Relaxed structures: SnSi6C3Ge4

A uniaxial stress strained SnSi6C3Ge4 along [100]. Positive strain is tensile. Indices refer to the conventional cell of the ordered crystal (Cm). The atoms and the rest of the lattice relaxed, so that the only stress is the imposed one.

SnSi6C3Ge4 (Cm), unstable to distortion according to a learned potential, relaxed in LDA (GPAW):
{"group": "Cm", "cell": {"a": 10.892, "b": 3.153, "c": 12.957, "beta": 95.71}, "sites": [["C", "2a", 0.0335, 0.5, 0.0693], ["C", "2a", 0.0607, 0, 0.8748], ["C", "2a", 0.2973, 0.5, 0.9747], ["Ge", "2a", 0.0295, 0, 0.3481], ["Ge", "2a", 0.1541, 0.5, 0.636], ["Ge", "2a", 0.2791, 0, 0.2166], ["Ge", "2a", 0.3112, 0, 0.736], ["Si", "2a", 0.0306, 0.5, 0.7903], ["Si", "2a", 0.2074, 0.5, 0.0906], ["Si", "2a", 0.2372, 0, 0.9013], ["Si", "2a", 0.2442, 0, 0.3915], ["Si", "2a", 0.4755, 0.5, 0.9958], ["Si", "2a", 0.4887, 0, 0.2065], ["Sn", "2a", 0.4011, 0.5, 0.5185]]}

SnSi6C3Ge4 (Cm), -1.5% uniaxial strain along [100], relaxed in PBEsol (VASP):
{"group": "Cm", "cell": {"a": 10.787, "b": 3.189, "c": 13.173, "beta": 95.74}, "sites": [["C", "2a", 0.0334, 0.5, 0.069], ["C", "2a", 0.0598, 0, 0.8762], ["C", "2a", 0.2972, 0.5, 0.9753], ["Ge", "2a", 0.0288, 0, 0.346], ["Ge", "2a", 0.156, 0.5, 0.6408], ["Ge", "2a", 0.2788, 0, 0.2143], ["Ge", "2a", 0.3109, 0, 0.7396], ["Si", "2a", 0.0309, 0.5, 0.7927], ["Si", "2a", 0.2087, 0.5, 0.0908], ["Si", "2a", 0.2377, 0, 0.903], ["Si", "2a", 0.2462, 0, 0.387], ["Si", "2a", 0.476, 0.5, 0.9967], ["Si", "2a", 0.4906, 0, 0.2055], ["Sn", "2a", 0.3949, 0.5, 0.5131]]}

SnSi6C3Ge4 (Cm), -0.75% uniaxial strain along [100], relaxed in PBEsol (VASP):
{"group": "Cm", "cell": {"a": 10.869, "b": 3.187, "c": 13.124, "beta": 95.88}, "sites": [["C", "2a", 0.0336, 0.5, 0.0692], ["C", "2a", 0.0599, 0, 0.876], ["C", "2a", 0.2972, 0.5, 0.9753], ["Ge", "2a", 0.0297, 0, 0.3466], ["Ge", "2a", 0.1556, 0.5, 0.6399], ["Ge", "2a", 0.2796, 0, 0.2146], ["Ge", "2a", 0.3107, 0, 0.739], ["Si", "2a", 0.0305, 0.5, 0.7921], ["Si", "2a", 0.2082, 0.5, 0.0907], ["Si", "2a", 0.2373, 0, 0.9027], ["Si", "2a", 0.2459, 0, 0.3876], ["Si", "2a", 0.4757, 0.5, 0.9966], ["Si", "2a", 0.4902, 0, 0.2059], ["Sn", "2a", 0.396, 0.5, 0.5138]]}

SnSi6C3Ge4 (Cm), +0.75% uniaxial strain along [100], relaxed in PBEsol (VASP):
{"group": "Cm", "cell": {"a": 11.033, "b": 3.161, "c": 13.011, "beta": 95.57}, "sites": [["C", "2a", 0.0338, 0.5, 0.0694], ["C", "2a", 0.0618, 0, 0.8753], ["C", "2a", 0.2979, 0.5, 0.9747], ["Ge", "2a", 0.0286, 0, 0.3477], ["Ge", "2a", 0.1538, 0.5, 0.6358], ["Ge", "2a", 0.2792, 0, 0.216], ["Ge", "2a", 0.3127, 0, 0.7358], ["Si", "2a", 0.0316, 0.5, 0.7908], ["Si", "2a", 0.2069, 0.5, 0.0902], ["Si", "2a", 0.2376, 0, 0.9011], ["Si", "2a", 0.2419, 0, 0.3903], ["Si", "2a", 0.4758, 0.5, 0.9959], ["Si", "2a", 0.4875, 0, 0.2061], ["Sn", "2a", 0.4009, 0.5, 0.5207]]}

SnSi6C3Ge4 (Cm), +1.5% uniaxial strain along [100], relaxed in PBEsol (VASP):
{"group": "Cm", "cell": {"a": 11.114, "b": 3.16, "c": 12.97, "beta": 95.72}, "sites": [["C", "2a", 0.0339, 0.5, 0.0695], ["C", "2a", 0.0619, 0, 0.8752], ["C", "2a", 0.2978, 0.5, 0.9747], ["Ge", "2a", 0.0295, 0, 0.348], ["Ge", "2a", 0.1534, 0.5, 0.635], ["Ge", "2a", 0.2799, 0, 0.2164], ["Ge", "2a", 0.3126, 0, 0.7355], ["Si", "2a", 0.0313, 0.5, 0.7904], ["Si", "2a", 0.2065, 0.5, 0.0902], ["Si", "2a", 0.2371, 0, 0.9009], ["Si", "2a", 0.2416, 0, 0.391], ["Si", "2a", 0.4756, 0.5, 0.9958], ["Si", "2a", 0.487, 0, 0.2063], ["Sn", "2a", 0.4019, 0.5, 0.521]]}

SnSi6C3Ge4 (Cm), +1.5% uniaxial strain along [100], relaxed in LDA (GPAW):
{"group": "Cm", "cell": {"a": 11.049, "b": 3.145, "c": 12.873, "beta": 95.9}, "sites": [["C", "2a", 0.0337, 0.5, 0.0696], ["C", "2a", 0.061, 0, 0.8745], ["C", "2a", 0.2972, 0.5, 0.9747], ["Ge", "2a", 0.0309, 0, 0.349], ["Ge", "2a", 0.1531, 0.5, 0.6342], ["Ge", "2a", 0.2801, 0, 0.2173], ["Ge", "2a", 0.3112, 0, 0.7347], ["Si", "2a", 0.0301, 0.5, 0.7894], ["Si", "2a", 0.2064, 0.5, 0.0904], ["Si", "2a", 0.2364, 0, 0.9006], ["Si", "2a", 0.2433, 0, 0.393], ["Si", "2a", 0.4751, 0.5, 0.9955], ["Si", "2a", 0.4877, 0, 0.2069], ["Sn", "2a", 0.4038, 0.5, 0.5202]]}

SnSi6C3Ge4 (Cm), +1.5% uniaxial strain along [100], other dimensions held, relaxed in PBEsol (VASP):
{"group": "Cm", "cell": {"a": 11.116, "b": 3.163, "c": 13.05, "beta": 95.52}, "sites": [["C", "2a", 0.0338, 0.5, 0.0695], ["C", "2a", 0.0625, 0, 0.876], ["C", "2a", 0.298, 0.5, 0.9751], ["Ge", "2a", 0.0284, 0, 0.3468], ["Ge", "2a", 0.1554, 0.5, 0.6373], ["Ge", "2a", 0.2793, 0, 0.2152], ["Ge", "2a", 0.3136, 0, 0.7371], ["Si", "2a", 0.0322, 0.5, 0.7917], ["Si", "2a", 0.2064, 0.5, 0.0901], ["Si", "2a", 0.2377, 0, 0.9017], ["Si", "2a", 0.2406, 0, 0.3888], ["Si", "2a", 0.4758, 0.5, 0.9961], ["Si", "2a", 0.4866, 0, 0.2057], ["Sn", "2a", 0.3996, 0.5, 0.5189]]}
